Relaxed structures: RbKAg2Te2

In RbKAg2Te2, one Ag atom in 8 was replaced by Mn, Co or Pb. All runs used one cell of 24 atoms, in which the atoms and the lattice relaxed.

RbKAg2Te2 (P-3m1), relaxed in r2SCAN:
{"group": "P-3m1", "cell": {"a": 4.808, "c": 9.932}, "sites": [["Ag", "2d", "1/3", "2/3", 0.7379], ["K", "1b", 0, 0, 0.5], ["Rb", "1a", 0, 0, 0], ["Te", "2d", "1/3", "2/3", 0.2596]]}

RbKAg2Te2 (P-3m1), relaxed in r2SCAN+rVV10:
{"group": "P-3m1", "cell": {"a": 4.787, "c": 9.676}, "sites": [["Ag", "2d", "1/3", "2/3", 0.737], ["K", "1b", 0, 0, 0.5], ["Rb", "1a", 0, 0, 0], ["Te", "2d", "1/3", "2/3", 0.2601]]}

Mn substituting for Ag in RbKAg2Te2 (P-3m1), 1 in 8, spin-polarized, relaxed in r2SCAN:
{"group": "P3m1", "cell": {"a": 9.588, "c": 10.098}, "sites": [["Ag", "1c", "2/3", "1/3", 0.7394], ["Ag", "3d", 0.1664, 0.3329, 0.7383], ["Ag", "3d", 0.5002, 0.0003, 0.262], ["K", "1b", "1/3", "2/3", 0.5012], ["K", "3d", 0.3341, 0.1671, 0.5037], ["Mn", "1a", 0, 0, 0.2568], ["Rb", "1b", "1/3", "2/3", 0.9997], ["Rb", "3d", 0.3324, 0.1662, 0.9964], ["Te", "1a", 0, 0, 0.739], ["Te", "1c", "2/3", "1/3", 0.259], ["Te", "3d", 0.0005, 0.5002, 0.7408], ["Te", "3d", 0.1643, 0.3285, 0.2604]]}

Mn substituting for Ag in RbKAg2Te2 (P-3m1), 1 in 8, spin-polarized, relaxed in PBEsol:
{"group": "P3m1", "cell": {"a": 9.436, "c": 10.062}, "sites": [["Ag", "1c", "2/3", "1/3", 0.7395], ["Ag", "3d", 0.0004, 0.5002, 0.261], ["Ag", "3d", 0.1665, 0.333, 0.7394], ["K", "1b", "1/3", "2/3", 0.5014], ["K", "3d", 0.3337, 0.1669, 0.5041], ["Mn", "1a", 0, 0, 0.2578], ["Rb", "1b", "1/3", "2/3", 0.9991], ["Rb", "3d", 0.3337, 0.1668, 0.9961], ["Te", "1a", 0, 0, 0.742], ["Te", "1c", "2/3", "1/3", 0.2586], ["Te", "3d", 0.0005, 0.5002, 0.7413], ["Te", "3d", 0.1632, 0.3264, 0.2587]]}

Mn substituting for Ag in RbKAg2Te2 (P-3m1), 1 in 8, spin-polarized, relaxed in r2SCAN+rVV10:
{"group": "P3m1", "cell": {"a": 9.545, "c": 9.849}, "sites": [["Ag", "1c", "2/3", "1/3", 0.7388], ["Ag", "3d", 0.1664, 0.3328, 0.7374], ["Ag", "3d", 0.5001, 0.0002, 0.2629], ["K", "1b", "1/3", "2/3", 0.5012], ["K", "3d", 0.3345, 0.1673, 0.5035], ["Mn", "1a", 0, 0, 0.2574], ["Rb", "1b", "1/3", "2/3", 0.9999], ["Rb", "3d", 0.3326, 0.1663, 0.9966], ["Te", "1a", 0, 0, 0.739], ["Te", "1c", "2/3", "1/3", 0.2593], ["Te", "3d", 0.0005, 0.5003, 0.7403], ["Te", "3d", 0.1643, 0.3287, 0.2608]]}

Co substituting for Ag in RbKAg2Te2 (P-3m1), 1 in 8, spin-polarized, relaxed in r2SCAN:
{"group": "P3m1", "cell": {"a": 9.54, "c": 10.019}, "sites": [["Ag", "1c", "2/3", "1/3", 0.7364], ["Ag", "3d", 0.0034, 0.5017, 0.2627], ["Ag", "3d", 0.1666, 0.3331, 0.7389], ["Co", "1a", 0, 0, 0.2539], ["K", "1b", "1/3", "2/3", 0.499], ["K", "3d", 0.3306, 0.1653, 0.5003], ["Rb", "1b", "1/3", "2/3", 0.0031], ["Rb", "3d", 0.3357, 0.1679, 0.9982], ["Te", "1a", 0, 0, 0.7436], ["Te", "1c", "2/3", "1/3", 0.2612], ["Te", "3d", 0.0004, 0.5002, 0.7401], ["Te", "3d", 0.1598, 0.3197, 0.2607]]}

Co substituting for Ag in RbKAg2Te2 (P-3m1), 1 in 8, spin-polarized, relaxed in PBEsol:
{"group": "P3m1", "cell": {"a": 9.356, "c": 10.062}, "sites": [["Ag", "1c", "2/3", "1/3", 0.7398], ["Ag", "3d", 0.0053, 0.5026, 0.26], ["Ag", "3d", 0.1666, 0.3333, 0.74], ["Co", "1a", 0, 0, 0.2584], ["K", "1b", "1/3", "2/3", 0.4985], ["K", "3d", 0.3316, 0.1658, 0.5015], ["Rb", "1b", "1/3", "2/3", 0.0023], ["Rb", "3d", 0.3325, 0.1662, 0.9985], ["Te", "1a", 0, 0, 0.7432], ["Te", "1c", "2/3", "1/3", 0.258], ["Te", "3d", 0.0003, 0.5002, 0.7415], ["Te", "3d", 0.1566, 0.3131, 0.2584]]}

Co substituting for Ag in RbKAg2Te2 (P-3m1), 1 in 8, spin-polarized, relaxed in r2SCAN+rVV10:
{"group": "P3m1", "cell": {"a": 9.498, "c": 9.776}, "sites": [["Ag", "1c", "2/3", "1/3", 0.7351], ["Ag", "3d", 0.0034, 0.5017, 0.2636], ["Ag", "3d", 0.1665, 0.3331, 0.7382], ["Co", "1a", 0, 0, 0.2537], ["K", "1b", "1/3", "2/3", 0.4986], ["K", "3d", 0.3305, 0.1652, 0.5006], ["Rb", "1b", "1/3", "2/3", 0.0034], ["Rb", "3d", 0.3365, 0.1683, 0.9982], ["Te", "1a", 0, 0, 0.7439], ["Te", "1c", "2/3", "1/3", 0.2623], ["Te", "3d", 0.0005, 0.5003, 0.7393], ["Te", "3d", 0.1599, 0.3198, 0.2611]]}

Pb substituting for Ag in RbKAg2Te2 (P-3m1), 1 in 8, spin-polarized, relaxed in r2SCAN:
{"group": "P3m1", "cell": {"a": 9.765, "c": 10.002}, "sites": [["Ag", "1c", "2/3", "1/3", 0.7361], ["Ag", "3d", 0.1664, 0.3329, 0.7381], ["Ag", "3d", 0.5043, 0.0087, 0.2636], ["K", "1b", "1/3", "2/3", 0.5108], ["K", "3d", 0.3284, 0.1642, 0.5015], ["Pb", "1a", 0, 0, 0.2349], ["Rb", "1b", "1/3", "2/3", 0.9971], ["Rb", "3d", 0.3367, 0.1683, 0.9951], ["Te", "1a", 0, 0, 0.7406], ["Te", "1c", "2/3", "1/3", 0.2579], ["Te", "3d", 0.1808, 0.3616, 0.2683], ["Te", "3d", 0.5003, 0.0007, 0.7409]]}

Pb substituting for Ag in RbKAg2Te2 (P-3m1), 1 in 8, spin-polarized, relaxed in PBEsol:
{"group": "P3m1", "cell": {"a": 9.578, "c": 10.053}, "sites": [["Ag", "1c", "2/3", "1/3", 0.7357], ["Ag", "3d", 0.1663, 0.3325, 0.7399], ["Ag", "3d", 0.503, 0.0059, 0.262], ["K", "1b", "1/3", "2/3", 0.5158], ["K", "3d", 0.3293, 0.1647, 0.5043], ["Pb", "1a", 0, 0, 0.2042], ["Rb", "1b", "1/3", "2/3", 0.001], ["Rb", "3d", 0.3449, 0.1725, 0.9889], ["Te", "1a", 0, 0, 0.7433], ["Te", "1c", "2/3", "1/3", 0.251], ["Te", "3d", 0.0001, 0.5, 0.7417], ["Te", "3d", 0.1767, 0.3534, 0.2796]]}

Pb substituting for Ag in RbKAg2Te2 (P-3m1), 1 in 8, spin-polarized, relaxed in r2SCAN+rVV10:
{"group": "P3m1", "cell": {"a": 9.722, "c": 9.73}, "sites": [["Ag", "1c", "2/3", "1/3", 0.7342], ["Ag", "3d", 0.1663, 0.3327, 0.7374], ["Ag", "3d", 0.5043, 0.0086, 0.2648], ["K", "1b", "1/3", "2/3", 0.5116], ["K", "3d", 0.3278, 0.1639, 0.5014], ["Pb", "1a", 0, 0, 0.2338], ["Rb", "1b", "1/3", "2/3", 0.9958], ["Rb", "3d", 0.3377, 0.1688, 0.9959], ["Te", "1a", 0, 0, 0.7413], ["Te", "1c", "2/3", "1/3", 0.2604], ["Te", "3d", 0.1807, 0.3613, 0.2682], ["Te", "3d", 0.5004, 0.0008, 0.74]]}
